Relaxed structures: Sb

The outermost plane of Sb on both faces of a (11-20) film of Sb was replaced by As, Sn or Bi. The film has 8 atoms in its cell. They relaxed, at the in-plane lattice that an earlier step gave it.

A (11-20) film of Sb, about 9 Å thick, relaxed in PBE (VASP):
8
Lattice="6.3414 0 0 -0.299 4.5788 0 0 0 19.5656" pbc="T T F"
Sb 1.438 0.013 6.608
Sb 4.604 4.566 6.608
Sb 1.561 2.277 8.453
Sb 4.482 2.302 8.453
Sb 1.461 0.012 11.113
Sb 4.582 4.566 11.113
Sb 1.583 2.276 12.957
Sb 4.46 2.302 12.957

A (11-20) film of Sb, about 9 Å thick, with As for the outermost Sb, relaxed in PBE (VASP):
8
Lattice="6.3414 0 0 -0.299 4.5788 0 0 0 19.3438" pbc="T T F"
As 1.21 0.015 6.771
As 4.833 4.564 6.771
Sb 1.575 2.241 8.363
Sb 4.468 2.338 8.363
Sb 1.447 0.048 10.981
Sb 4.596 4.531 10.981
As 1.812 2.275 12.573
As 4.231 2.304 12.573

A (11-20) film of Sb, about 9 Å thick, with Sn for the outermost Sb, relaxed in PBE (VASP):
8
Lattice="6.3414 0 0 -0.299 4.5788 0 0 0 19.3438" pbc="T T F"
Sn 4.779 0.211 6.449
Sn 1.263 4.368 6.449
Sb 1.564 2.029 8.361
Sb 4.479 2.55 8.361
Sb 1.458 0.26 10.983
Sb 4.585 4.318 10.983
Sn 4.583 2.079 12.895
Sn 1.459 2.5 12.895

A (11-20) film of Sb, about 9 Å thick, with Bi for the outermost Sb, relaxed in PBE (VASP):
8
Lattice="6.3414 0 0 -0.299 4.5788 0 0 0 19.3438" pbc="T T F"
Bi 4.827 0.027 6.417
Bi 1.215 4.552 6.417
Sb 1.548 2.242 8.359
Sb 4.495 2.337 8.359
Sb 1.473 0.048 10.984
Sb 4.569 4.531 10.984
Bi 1.507 2.317 12.927
Bi 4.536 2.262 12.927
